Trigonal ZnCTe2 from first principles

ZnCTe2 was modelled from HgCS2 (R3m; itself made from GaSe by substitution) by replacing S by Te, then replacing Hg by Zn.

Method
VASP relaxed the cell in rev-vdW-DF2, with PBE PAW potentials (C, Zn, Te), a 520 eV cutoff, Gaussian smearing of 0.1 eV.

Computing times, on virtual CPUs of a shared server
Method | k-points | One run
rev-vdW-DF2 (VASP) | 12×12×12 | 3.6 min on 1 CPU
One run is the wall time to compute the 4-atom cell from scratch, at fixed geometry with those k-points, plus any analysis of its bands, orbitals and charges, which differs between methods.

A machine-learned potential finds that this structure, once disturbed, distorts and gains at least 60 meV per atom. The density of states is a broadened average over interpolated bands, and can be 20% or more from the value at the Fermi level itself. The formation energy's elemental references include diamond-cubic C. The Fermi velocity is from interpolated bands, which at times puts it 10 to 20% too low.

Properties
Method | Formation energy (eV/atom) | Volume per atom (Å³) | Density of states at E_F (states/eV per atom) | Mean Fermi velocity (10⁵ m/s)
rev-vdW-DF2 | 0.668 | 22.06 | 0.41 | 4.7

It has no band gap in rev-vdW-DF2, and the states at the Fermi level are mainly Te p.

Stability
In rev-vdW-DF2 it is unstable against its elements.

Structure
Trigonal, R3m (No. 160, hexagonal axes), with a = 3.729 Å, c = 21.980 Å
C 3a (0, 0, 0.0527)
Te 3a (0, 0, 0.7609), 3a (0, 0, 0.5588)
Zn 3a (0, 0, 0.9616)